Computed properties of Cd2Mn2SSe3 (P1)

The starting structure is that of CdSe (P6_3mc), with 1/2 of the Cd replaced by Mn and 1/4 of the Se replaced by S in one ordered arrangement.

Method
The geometry is from r2SCAN (VASP, 500 eV cutoff). Single-point runs followed with G0W0@r2SCAN (VASP).

Computing times, on virtual CPUs of a shared AMD EPYC server
Method | k-points | One run
r2SCAN (VASP) | 4×4×4 | not given
r2SCAN (GPAW) | 4×4×4 | 16 min on 8 CPUs
TPSS (VASP) | 4×4×4 | not given
CAM-B3LYP (VASP) | 2×2×2 | not given
HSE06 (VASP) | 2×2×2 | not given
G0W0@r2SCAN (VASP) | 1×2×2 | not given
PBEsol+DMFT (w2dynamics) | 8×6×6 | not given
One run is the wall time to compute the 16-atom cell from scratch, at fixed geometry with those k-points, plus any analysis of its bands, orbitals and charges, which differs between methods. Semilocal runs correct the energies, forces and stresses of HSE06 (VASP) for a coarse k-mesh, and a single run's time leaves them out. DMFT's k-points and times are for primitive cells, which can have fewer atoms, and one run covers its bands and all the iterations of its loop.

The relaxed crystal lies within 0.1 Å of the higher symmetry Pm. In a test of crystals so near a higher symmetry, about one in twenty had stopped over 1 meV per atom short of its minimum. The G0W0@r2SCAN gap is rough, as its basis and k-mesh aren't fully converged. The formation energy's elemental references include antiferromagnetic fcc Mn and the S8 molecule. Bulk Cd2Mn2SSe3 was computed with one antiparallel order, which can lower its symmetry. At its relaxed geometry under PBEsol, the parallel order ends about 160 meV per magnetic atom higher, and no other order was tried.

Structure
The crystal is triclinic (P1). Its 16-atom cell in extended XYZ format, in Å:
16
Lattice="-7.2768 -0.0099 -0.0108 -0.0161 -4.1824 6.8556 -0.0382 4.1816 6.8551" pbc="T T T"
S -4.893 -0.011 7.595
S -4.866 -0.01 0.74
Mn -6.011 2.088 6.918
Mn -2.534 -0.028 6.915
Mn -5.999 -2.094 6.918
Mn -2.506 -0.027 0.059
Se -6.052 -2.093 4.368
Se -1.232 2.077 7.612
Se -2.502 0.004 11.233
Se -6.063 2.09 4.368
Se -1.221 -2.105 7.612
Se -2.475 0.004 4.378
Cd -4.9 0.001 10.154
Cd -1.215 -2.082 3.408
Cd -4.873 0.001 3.299
Cd -1.243 -2.082 10.263

Properties
Property | r2SCAN | G0W0@r2SCAN
Band gap (eV) | 1.75 | 2.25
Formation energy (eV/atom) | −0.867 | n/a
Volume per atom (Å³) | 26.08 | n/a
Harmonic-mean electron mass (m_e) | 0.201 | n/a

In r2SCAN the gap is direct; the valence edge is mainly Se p and Mn d; the conduction edge is mainly Cd s and Se s. CAM-B3LYP typically makes a semiconductor's gap 2.5 eV too wide. The hybrid CAM-B3LYP in the program VASP disagrees on the band gap, giving 4.98 eV. AK13 in the program VASP disagrees on the harmonic-mean electron mass, giving 0.396 m_e. Dynamical mean-field theory (PBEsol+DMFT in w2dynamics; U = 6 eV and J = 0.76 eV on Mn d; a static U of 3 eV on S p and 3 eV on Se p) describes the paramagnet at 600 K. Such results depend on U and J, and a gap is typically 0.6 eV off. The paramagnet is an insulator, whose gap is set by a wide band with few states. It has a gap of about 1.7 eV and unscreened d moments of up to 4.8 μB.

Stability
At 0 K, the machine-learned potential PET-OMat-S+D3(BJ) finds no imaginary vibration at the zone centre.